CaAsH (P21/m)

This crystal was modelled from SrAsH (P21/m) by replacing Sr by Ca.

Our DFT code relaxed the cell in HSE06, with our DFT code's soft PAW datasets, plane waves to 420 eV, Gaussian smearing of 0.02 eV. That geometry also served for G0W0@r2SCAN (VASP). A copy was also relaxed with r2SCAN (our DFT code).

Computing times, on virtual CPUs of a shared AMD EPYC server
Method | k-points | One run
HSE06 (our DFT code) | 6×6×4 | 46 s on 2 CPUs
r2SCAN (our DFT code) | 6×6×4 | 36 s on 1 CPU
MGGAC (VASP) | 6×6×4 | not given
rSCAN (VASP) | 6×6×4 | not given
PBEsol0+SOC (our DFT code) | 4×4×3 | 2.5 min on 2 CPUs
G0W0@r2SCAN (VASP) | 4×4×3 | not given
QSGW (VASP) | 2×2×2 | not given
RPA@r2SCAN (VASP) | n/a | not given
One run is the wall time to compute the 6-atom cell from scratch, at fixed geometry with those k-points, plus any analysis of its bands, orbitals and charges, which differs between methods. Semilocal runs correct the energies, forces and stresses of PBEsol0+SOC (our DFT code) for a coarse k-mesh, and a single run's time leaves them out. The RPA's time for a cell covers about twenty starts of its program, on the primitive cell and several k-meshes, which count as one run.

The G0W0@r2SCAN gap is rough, as its basis and k-mesh aren't fully converged. A review of the runs doubts the band gap from PBEsol+SOC (our DFT code), as a threshold in the analysis may have set a very small gap to zero, or decided whether a gap counts as direct.

The crystal is monoclinic (P21/m). Its primitive cell in extended XYZ format, in Å:
6
Lattice="4.1598 0 0.0002 0 4.546 0 -0.8368 0 6.085" pbc="T T T"
H 3.448 1.137 3.681
H -0.125 3.41 2.405
As 0.494 1.137 4.646
As 2.83 3.41 1.44
Ca 0.781 1.137 1.544
Ca 2.542 3.41 4.541

At 0 K, HSE06 finds no imaginary vibration at the zone centre. The RPA's numerical error is about 5 meV per atom in a crystal with a clear gap and 15 in one without, or at times three times that, so it doesn't resolve smaller differences. In RPA@r2SCAN (VASP), at the HSE06 geometry, this crystal's formation energy from the elements is −0.744 eV/atom.

Property | HSE06 | G0W0@r2SCAN | r2SCAN
Band gap (eV) | 1.04 | 1.63 | 0.67
Formation energy (eV/atom) | −0.763 | n/a | −0.829
Volume per atom (Å³) | 19.18 | n/a | 19.07
Harmonic-mean electron mass (m_e) | n/a | n/a | 0.402
Harmonic-mean hole mass (m_e) | n/a | n/a | 0.28

In HSE06 the gap is indirect. QSGW tends to overestimate gaps. The self-consistent QSGW in the program VASP gives a band gap of 1.74 eV. PBEsol+SOC in our DFT code disagrees on the band gap, giving 0.00 eV. Local-orbital PBEsol+D3 in the program SIESTA disagrees on the band gap, giving 0.06 eV. The cohesive energies that follow leave out zero-point motion and spin-orbit coupling. Auxiliary-field quantum Monte Carlo (AFQMC, in our DFT code with VASP) gives a cohesive energy of 3.13 ± 0.05 eV/atom at the HSE06 geometry, while PBEsol gives 3.31, r2SCAN gives 3.26, Hartree-Fock gives 1.96 and the RPA on Hartree-Fock's orbitals gives 2.88.